Crystal record: Sr2Zn2MnF12 (P-1)

The starting structure is that of Ba2Cu2VF12 (P-1), with V replaced by Mn, Cu replaced by Zn, and Ba replaced by Sr.

VASP relaxed the atoms and the lattice in PBE+U, with PBE PAW potentials (F, Mn_pv, Zn, Sr_sv), a 520 eV cutoff, Gaussian smearing of 0.05 eV, U = 3.9 eV on Mn d and 5×4×4 k-points along the computed cell's own vectors. r2SCAN was run once at that geometry, with no U, from the same starting spins. The spins are collinear and spin–orbit coupling is left out, so no moment has an orbital part. An atom's moment is the part within a sphere round it, so the atoms' moments needn't add up to the cell's. In a test, such moments on V to Ni lay typically 0.2 to 0.4 μB from measured ordered moments.

Computing times, on virtual CPUs of a shared server
Method | k-points | Work | Runs | Total CPU time
PBE+U (VASP) | 5×4×4 | 1 cell of 17 atoms, relaxed | 2 | 73 min
r2SCAN (VASP) | 5×4×4 | 1 cell of 17 atoms, fixed geometry | 1 | 98 min
A total includes any relaxation, mostly from another method's geometry, and further runs for band edges, spin states, other properties or references, whose cells and meshes can differ.

The atoms moved far, or the cell changed much in shape, as it relaxed. So its bonds may not be those of the starting structure. The PBE+U formation energy is against the pure elements, each relaxed by the same method but with no U on Mn. It includes the fitted corrections of Wang et al. (2021) that the Materials Project uses: −0.462 eV for each F and −1.668 eV for each Mn. In a test on known compounds, such values lay typically 0.05 eV per atom from measured enthalpies, and over 0.18 in one case of ten. It doesn't show whether the crystal is stable against other compounds.

Property | Method and value
Net spin moment of the 17-atom cell | PBE+U gives 3.00 μB, r2SCAN gives 3.00 μB
Formation energy | PBE+U gives −3.144 eV/atom
Volume | PBE+U gives 14.10 Å³ per atom

In PBE+U the state given has parallel spins, and a gap at the computed k-points. Its spins started with sizes of 5 μB on Mn. The crystal was relaxed from a start with parallel spins. No other order was tried, so the true one is left open. The relaxation kept the symmetry of the atoms and their starting spins. Any distortions of under 0.02 Å were then averaged out.

The crystal is triclinic, P-1 (No. 2), with a = 5.736 Å, b = 6.345 Å, c = 7.551 Å, α = 103.7°, β = 108.1°, γ = 103.3°. These and the sites are of the conventional cell, and the computed one has 17 atoms.

Element | Site | Position | Spin moment in PBE+U (μB) | Spin moment in r2SCAN (μB)
F | 2i | 0.0873, 0.8140, 0.0830 | 0.00 | 0.03
F | 2i | 0.3113, 0.5200, 0.1782 | 0.00 | 0.03
F | 2i | 0.1563, 0.5169, 0.8190 | −0.01 | 0.01
F | 2i | 0.7921, 0.0841, 0.5149 | 0.00 | 0.00
F | 2i | 0.2711, 0.3712, 0.5001 | −0.01 | 0.00
F | 2i | 0.3542, 0.1029, 0.8842 | 0.00 | 0.00
Mn | 1c | 0, 1/2, 0 | 2.97 | 2.81
Zn | 2i | 0.1887, 0.2063, 0.6720 | 0.00 | 0.00
Sr | 2i | 0.4745, 0.2035, 0.2658 | 0.00 | 0.00